Relaxed structures: Nb6WIr

One point defect at a time was put into Nb6WIr: Nb vacancy (site 2 of 4); W-on-Ir antisite; H interstitial. The perfect cell has 32 atoms. Its lattice was held, and the atoms relaxed.

A neutral Nb vacancy (site 2 of 4) in Nb6WIr (Amm2), 32-atom cell, relaxed in r2SCAN:
{"group": "Cmm2", "cell": {"a": 9.145, "b": 12.976, "c": 9.198}, "sites": [["Ir", "2a", 0, 0, 0.7493], ["Ir", "2b", 0, 0.5, 0.7494], ["Ir", "4e", 0, 0.2492, 0.2493], ["Nb", "2a", 0, 0, 0.2508], ["Nb", "4c", 0.25, 0.25, 0.4966], ["Nb", "4d", 0.2498, 0.5, 0.0005], ["Nb", "4e", 0, 0.1243, 0.4984], ["Nb", "4e", 0, 0.1263, 0.0018], ["Nb", "4e", 0, 0.2488, 0.7498], ["Nb", "4e", 0, 0.3755, 0.0061], ["Nb", "4e", 0, 0.3792, 0.4919], ["Nb", "8f", 0.2415, 0.378, 0.2505], ["Nb", "8f", 0.2475, 0.3746, 0.7502], ["W", "4c", 0.25, 0.25, 0.0017], ["W", "4d", 0.2499, 0, 0.4989]]}

A neutral Nb vacancy (site 2 of 4) in Nb6WIr (Amm2), 32-atom cell, relaxed in PBEsol:
{"group": "Cmm2", "cell": {"a": 9.072, "b": 12.876, "c": 9.136}, "sites": [["Ir", "2a", 0, 0, 0.7493], ["Ir", "2b", 0, 0.5, 0.7493], ["Ir", "4e", 0, 0.2484, 0.2492], ["Nb", "2a", 0, 0, 0.2509], ["Nb", "4c", 0.25, 0.25, 0.4961], ["Nb", "4d", 0.2497, 0.5, 0.9999], ["Nb", "4e", 0, 0.1244, 0.4985], ["Nb", "4e", 0, 0.1261, 0.0015], ["Nb", "4e", 0, 0.2492, 0.75], ["Nb", "4e", 0, 0.3756, 0.0057], ["Nb", "4e", 0, 0.3789, 0.492], ["Nb", "8f", 0.2419, 0.3781, 0.2505], ["Nb", "8f", 0.2476, 0.3745, 0.7502], ["W", "4c", 0.25, 0.25, 0.0023], ["W", "4d", 0.2499, 0, 0.4995]]}

A neutral W-on-Ir antisite in Nb6WIr (Amm2), 32-atom cell, relaxed in r2SCAN:
{"group": "Cmm2", "cell": {"a": 9.145, "b": 12.976, "c": 9.198}, "sites": [["Ir", "2a", 0, 0, 0.7497], ["Ir", "4e", 0, 0.2499, 0.2492], ["Nb", "2a", 0, 0, 0.2504], ["Nb", "2b", 0, 0.5, 0.2504], ["Nb", "4c", 0.25, 0.25, 0.4981], ["Nb", "4d", 0.2496, 0, 0.0005], ["Nb", "4e", 0, 0.1236, 0.4985], ["Nb", "4e", 0, 0.1262, 0.0008], ["Nb", "4e", 0, 0.2493, 0.7505], ["Nb", "4e", 0, 0.3738, 0.9996], ["Nb", "4e", 0, 0.3762, 0.4996], ["Nb", "8f", 0.2497, 0.1244, 0.75], ["Nb", "8f", 0.2499, 0.3747, 0.2502], ["W", "2b", 0, 0.5, 0.7494], ["W", "4c", 0.25, 0.25, 0.0002], ["W", "4d", 0.2498, 0.5, 0.4989]]}

A neutral W-on-Ir antisite in Nb6WIr (Amm2), 32-atom cell, relaxed in PBEsol:
{"group": "Cmm2", "cell": {"a": 9.072, "b": 12.876, "c": 9.136}, "sites": [["Ir", "2a", 0, 0, 0.7496], ["Ir", "4e", 0, 0.25, 0.2492], ["Nb", "2a", 0, 0, 0.2505], ["Nb", "2b", 0, 0.5, 0.2505], ["Nb", "4c", 0.25, 0.25, 0.4978], ["Nb", "4d", 0.2495, 0, 0], ["Nb", "4e", 0, 0.1239, 0.4984], ["Nb", "4e", 0, 0.126, 0.0009], ["Nb", "4e", 0, 0.249, 0.7506], ["Nb", "4e", 0, 0.374, 0.9995], ["Nb", "4e", 0, 0.3761, 0.4997], ["Nb", "8f", 0.2498, 0.1245, 0.7499], ["Nb", "8f", 0.2499, 0.3749, 0.2502], ["W", "2b", 0, 0.5, 0.7493], ["W", "4c", 0.25, 0.25, 0.0004], ["W", "4d", 0.2499, 0.5, 0.4992]]}

A neutral H interstitial in Nb6WIr (Amm2), 32-atom cell, relaxed in r2SCAN:
33
Lattice="-4.5724 6.4878 0 4.5724 6.4878 0 0 0 -9.1982" pbc="T T T"
W 0.008 3.237 -9.186
Nb -2.26 4.807 -9.181
Nb 2.276 4.847 -9.195
Nb 0.008 6.488 -9.192
Nb 4.523 6.488 -9.162
Nb 2.276 8.129 -9.195
Nb -2.26 8.168 -9.181
W 0.008 9.739 -9.186
Nb 0 1.624 -6.892
Nb 2.289 3.252 -6.893
Nb 0.001 4.864 -6.896
Ir -2.285 6.488 -6.872
Ir 2.281 6.488 -6.898
Nb 0.001 8.112 -6.896
Nb 2.289 9.724 -6.893
Nb 0 11.351 -6.892
Nb 0.001 3.243 -4.6
Nb -2.284 4.875 -4.603
Nb 2.287 4.884 -4.598
W 0.003 6.488 -4.594
W 4.568 6.488 -4.588
Nb -2.284 8.101 -4.603
Nb 2.287 8.092 -4.598
Nb 0.001 9.733 -4.6
Nb -2.271 6.488 -2.353
Nb -0.008 1.627 -2.305
Ir -2.285 3.243 -2.301
Ir 2.287 3.244 -2.301
Nb 0.004 4.868 -2.303
Nb 2.287 6.488 -2.301
Nb 0.004 8.108 -2.303
Nb -0.008 11.349 -2.305
H -2.869 6.488 -0.595

A neutral H interstitial in Nb6WIr (Amm2), 32-atom cell, relaxed in PBEsol:
33
Lattice="-4.5361 6.4381 0 4.5361 6.4381 0 0 0 -9.136" pbc="T T T"
W 0.008 3.212 -9.127
Nb -2.243 4.771 -9.117
Nb 2.257 4.812 -9.133
Nb 0.006 6.438 -9.128
Nb 4.483 6.438 -9.094
Nb -2.243 8.105 -9.117
Nb 2.257 8.064 -9.133
W 0.008 9.664 -9.127
Ir 2.263 6.438 -6.851
Nb 0 1.613 -6.844
Nb 2.271 3.227 -6.847
Nb 0.001 4.825 -6.85
Ir -2.267 6.438 -6.828
Nb 0.001 8.051 -6.85
Nb 2.271 9.649 -6.847
Nb 0 11.263 -6.844
Nb 0.002 3.218 -4.564
Nb -2.265 4.834 -4.573
Nb 2.269 4.844 -4.566
W 0.004 6.438 -4.567
W 4.533 6.438 -4.56
Nb -2.265 8.042 -4.573
Nb 2.269 8.032 -4.566
Nb 0.002 9.658 -4.564
Nb -0.006 1.613 -2.289
Ir -2.266 3.219 -2.284
Nb 0.004 4.831 -2.288
Nb -2.251 6.438 -2.343
Nb 2.27 6.438 -2.286
Nb 0.004 8.045 -2.288
Ir -2.266 9.658 -2.284
Nb -0.006 11.264 -2.289
H -2.851 6.438 -0.599
